Cubic Be4IrAl from first principles

The starting structure is a calculated one, made by putting other elements into a structure from the Materials Project or the Crystallography Open Database and relaxing it with the learned potential PET-OMat.

Structure relaxed by r2SCAN in the program VASP. Also run on that structure: the hybrid HSE06 (VASP). Relaxed separately: PBEsol (Quantum ESPRESSO).

Computing times, on virtual CPUs of a shared Intel Xeon server
Method | k-points | One run
r2SCAN (VASP) | 8×8×8 | not given
PBEsol (Quantum ESPRESSO) | 8×8×8 | 45 s on 1 CPU
MS-B86bl (VASP) | 8×8×8 | not given
MS2 (GPAW) | 8×8×8 | not given
CAM-B3LYP (VASP) | 4×4×4 | not given
HSE06 (VASP) | 4×4×4 | not given
RPA@r2SCAN (VASP) | n/a | not given
One run is the wall time to compute the 6-atom cell from scratch, at fixed geometry with those k-points, plus any analysis of its bands, orbitals and charges, which differs between methods. The RPA's time for a cell covers about twenty starts of its program, on the primitive cell and several k-meshes, which count as one run.

Spin-orbit coupling is left out of the properties listed below, though the crystal holds Ir.

data_Be4IrAl
_symmetry_space_group_name_H-M 'F-43m'
_symmetry_Int_Tables_number 216
_cell_length_a 6.094
_cell_length_b 6.094
_cell_length_c 6.094
_cell_angle_alpha 90
_cell_angle_beta 90
_cell_angle_gamma 90
loop_
_atom_site_label
_atom_site_fract_x
_atom_site_fract_y
_atom_site_fract_z
Be1 0.1251 0.1251 0.6251
Al1 0.25 0.25 0.25
Ir1 0 0 0

Property | Method and value
Band gap (eV) | r2SCAN gives 0.87, HSE06 gives 1.19, PBEsol gives 0.77
Formation energy (eV/atom) | r2SCAN gives −0.644, PBEsol gives −0.584
Volume per atom (Å³) | r2SCAN gives 9.43, PBEsol gives 9.37
Bulk modulus (GPa) | PBEsol gives 190
Harmonic-mean electron mass (m_e) | r2SCAN gives 0.198, PBEsol gives 0.205
Harmonic-mean hole mass (m_e) | r2SCAN gives 0.27, PBEsol gives 0.29

In r2SCAN the gap is indirect; the valence edge is mainly Be p and Ir p; the conduction edge is mainly Ir d and Be p. CAM-B3LYP typically makes a semiconductor's gap 2.5 eV too wide. The hybrid CAM-B3LYP in the program VASP disagrees on the band gap, giving 3.48 eV.

At 0 K, r2SCAN finds no imaginary vibration at the zone centre. The RPA's numerical error is about 5 meV per atom in a crystal with a clear gap and 15 in one without, or at times three times that, so it doesn't resolve smaller differences. In RPA@r2SCAN (VASP), at the r2SCAN geometry, this crystal's formation energy from the elements is −0.609 eV/atom.